Triclinic Ba4Cu2Au from first principles

This crystal was built from Ba4Au3 (C2/m) by replacing 66.7% of the Au by Cu in an ordered pattern, then rearranging the Au and Cu atoms into a pattern of space group P1.

Structure relaxed by r2SCAN in our DFT code. Also run on that structure: the hybrid HSE06 (our DFT code). Relaxed separately: PBEsol (our DFT code).

Computing times, on virtual CPUs of a shared AMD EPYC server
Method | k-points | One run
r2SCAN (our DFT code) | 5×5×4 | 3.3 min on 2 CPUs
r2SCAN (GPAW) | 5×5×4 | not given
PBEsol (our DFT code) | 5×5×4 | 2.7 min on 2 CPUs
r2SCAN+D4 (our DFT code) | 5×5×4 | 2.9 min on 2 CPUs
HSE06 (our DFT code) | 5×5×4 | 3 min on 16 CPUs
One run is the wall time to compute the 14-atom cell from scratch, at fixed geometry with those k-points, plus any analysis of its bands, orbitals and charges, which differs between methods.

HSE06 tends to make a metal's bands too wide and its moments too large, so a GGA is often nearer to measurement. The density of states is a broadened average over interpolated bands, and can be 20% or more from the value at the Fermi level itself. The k-mesh alone can make changes of about 3% in the density of states, so its trend here is hardly resolved.

The crystal is triclinic, P1 (No. 1), with a = 8.090 Å, b = 8.365 Å, c = 9.644 Å, α = 107.4°, β = 104.7°, γ = 108.1°. Its sites are Ba (0.325, 0.019, 0.815), (0.844, 0.540, 0.321), (0.157, 0.458, 0.678), (0.674, 0.982, 0.186), (0.258, 0.457, 0.147), (0.744, 0.959, 0.645), (0.251, 0.043, 0.351), (0.746, 0.547, 0.854); Au (0.991, 0.007, 0.000), (0.207, 0.775, 0.008); Cu (0.500, 0.501, 0.501), (0.683, 0.315, 0.502), (0.315, 0.685, 0.499), (0.804, 0.212, 0.994).

At 0 K, the machine-learned potential SevenNet-l3i5 finds no imaginary vibration in a supercell of 56 atoms. In r2SCAN another ordering, of space group P1, lies 12 meV/atom lower.

Property | Method and value
Formation energy (eV/atom) | r2SCAN gives −0.174, PBEsol gives −0.129
Volume per atom (Å³) | r2SCAN gives 39.04, PBEsol gives 36.50
Density of states within 0.4 eV of E_F (states/eV per atom) | r2SCAN gives 0.78, HSE06 gives 0.66, PBEsol gives 0.80

It has no band gap in r2SCAN. It has none in HSE06 either. The machine-learned potential SevenNet-l3i5 disagrees on the volume per atom, giving 43.85 Å³.